Relaxed structures: PbCdTe2

In PbCdTe2, one Pb atom in 7 was replaced by Fe, In or Sb. All runs used one cell of 28 atoms, in which the atoms and the lattice relaxed.

Fe substituting for Pb in PbCdTe2 (R-3m), 1 in 7, spin-polarized, relaxed in LDA:
{"group": "R-3", "cell": {"a": 11.4, "c": 20.988}, "sites": [["Cd", "3b", 0, 0, 0.5], ["Cd", "18f", 0.0327, 0.2389, 0.171], ["Fe", "3a", 0, 0, 0], ["Pb", "18f", 0.0537, 0.2425, 0.6662], ["Te", "6c", 0, 0, 0.242], ["Te", "18f", 0.0414, 0.2108, 0.9183], ["Te", "18f", 0.0529, 0.244, 0.4257]]}

In substituting for Pb in PbCdTe2 (R-3m), 1 in 7, relaxed in LDA:
{"group": "R-3", "cell": {"a": 11.477, "c": 21.2}, "sites": [["Cd", "3b", 0, 0, 0.5], ["Cd", "18f", 0.0444, 0.806, 0.1679], ["In", "3a", 0, 0, 0], ["Pb", "18f", 0.0489, 0.8097, 0.6663], ["Te", "6c", 0, 0, 0.2436], ["Te", "18f", 0.0466, 0.8153, 0.9106], ["Te", "18f", 0.0497, 0.8098, 0.4246]]}

Sb substituting for Pb in PbCdTe2 (R-3m), 1 in 7, relaxed in LDA:
{"group": "R-3", "cell": {"a": 11.524, "c": 21.139}, "sites": [["Cd", "3b", 0, 0, 0.5], ["Cd", "18f", 0.0473, 0.2379, 0.1671], ["Pb", "18f", 0.0465, 0.237, 0.666], ["Sb", "3a", 0, 0, 0], ["Te", "6c", 0, 0, 0.2432], ["Te", "18f", 0.048, 0.2322, 0.9116], ["Te", "18f", 0.0489, 0.2403, 0.425]]}
